Monoclinic BaAl2ZrO6 from first principles

This crystal was derived from BaAl2TiO6 (P21/m; itself made from LaLuO3 by substitution) by replacing Ti by Zr.

Structure relaxed by PBEsol in the program VASP. Also run on that structure: the hybrid HSE03 (VASP). Relaxed separately: the machine-learned potential MACE-MPA-0.

Computing times, on virtual CPUs of a shared server
Method | k-points | One run
PBEsol (VASP) | 4×2×4 | 3 min on 2 CPUs
HSE03 (VASP) | 2×1×2 | 7.1 min on 2 CPUs
MACE-MPA-0 | n/a | under 1 s on 1 CPU
One run is the wall time to compute the 20-atom cell from scratch, at fixed geometry with those k-points, plus any analysis of its bands, orbitals and charges, which differs between methods.

A machine-learned potential finds that this structure, once disturbed, distorts and gains at least 112 meV per atom.

Property | PBEsol | HSE03 | MACE-MPA-0
Band gap (eV) | 2.24 | 3.49 | n/a
Formation energy (eV/atom) | −2.939 | n/a | −2.986
Volume per atom (Å³) | 13.86 | n/a | 14.72
Harmonic-mean electron mass (m_e) | 0.658 | n/a | n/a

In PBEsol the gap is indirect; the valence edge is mainly O p; the conduction edge is mainly Zr d. mBJ in the program VASP has no result, as it failed a test of convergence.

At 0 K, MACE-MPA-0 finds it unstable against strain.

The crystal is monoclinic (P21/m). Its primitive cell in fractional coordinates:
a, b, c = 5.391, 9.687, 5.309 Å; α, β, γ = 90°, 89.6°, 90°
O 0.5057 0.9015 0.333
O 0.8179 0.8989 0.9147
O 0.4943 0.0985 0.667
O 0.5057 0.5985 0.333
O 0.1821 0.3989 0.0853
O 0.8179 0.6011 0.9147
O 0.0797 0.75 0.3006
O 0.1821 0.1011 0.0853
O 0.4943 0.4015 0.667
O 0.7191 0.25 0.2128
O 0.2809 0.75 0.7872
O 0.9203 0.25 0.6994
Al 0.0075 0.25 0.0167
Al 0.3758 0.75 0.4499
Al 0.9925 0.75 0.9833
Al 0.6242 0.25 0.5501
Zr 0.5 0.5 0
Zr 0.5 0 0
Ba 0 0 0.5
Ba 0 0.5 0.5